Crystal record: In7GaN5As3 (P3m1)

This crystal was modelled from In7GaP5As3 (P3m1; itself made from InP by substitution) by replacing P by N.

Method
VASP relaxed the cell in r2SCAN, with PBE PAW potentials (N, Ga_d, As, In_d), a 520 eV cutoff, Gaussian smearing of 0.02 eV. That geometry also served for the hybrid M06-2X (VASP). A copy was also relaxed with PBEsol (VASP) and the machine-learned potential PET-OMat-S+D3(BJ).

Computing times, on virtual CPUs of a shared Intel Xeon server
Method | k-points | One run
r2SCAN (VASP) | 8×8×1 | 4.8 min on 4 CPUs
PBEsol (VASP) | 8×8×1 | 3.6 min on 2 CPUs
revTPSS (VASP) | 8×8×1 | 44 min on 2 CPUs
M06-2X (VASP) | 5×5×1 | 13 min on 16 CPUs
PET-OMat-S+D3(BJ) | n/a | under 1 s on 1 CPU
One run is the wall time to compute the 16-atom cell from scratch, at fixed geometry with those k-points, plus any analysis of its bands, orbitals and charges, which differs between methods.

M06-2X is a global hybrid meta-GGA of the Minnesota family, with many parameters that were fitted to molecules. M06-2X typically makes a semiconductor's gap 2.3 eV too wide.

Structure
The crystal is trigonal (P3m1). Its primitive cell in extended XYZ format, in Å:
16
Lattice="3.7628 0 0 -1.8814 3.2587 0 0 0 25.0849" pbc="T T T"
N 1.881 1.086 2.339
N 0 0 11.801
N 1.881 1.086 9.039
N 0 0 17.987
N 1.881 1.086 20.727
Ga 0 0 16.016
As 0 0 5.59
As 1.881 1.086 15.059
As 0 0 23.964
In 0 0 2.948
In 1.881 1.086 0.174
In 0 0 9.64
In 1.881 1.086 6.878
In 1.881 1.086 12.41
In 0 0 21.293
In 1.881 1.086 18.543

Ga has 3 As at 2.37 and 1 N at 1.97 Å.

Stability
At 0 K, PET-OMat-S+D3(BJ) finds no imaginary vibration in a supercell of 64 atoms.

Properties
Method | Band gap (eV) | Formation energy (eV/atom) | Volume per atom (Å³) | Bulk modulus (GPa)
r2SCAN | 0.00 | −0.060 | 19.22 | n/a
PBEsol | 0.00 | 0.049 | 19.04 | n/a
PET-OMat-S+D3(BJ) | n/a | 0.035 | 19.31 | 85
M06-2X | 1.01 | n/a | n/a | n/a

It has no band gap in r2SCAN.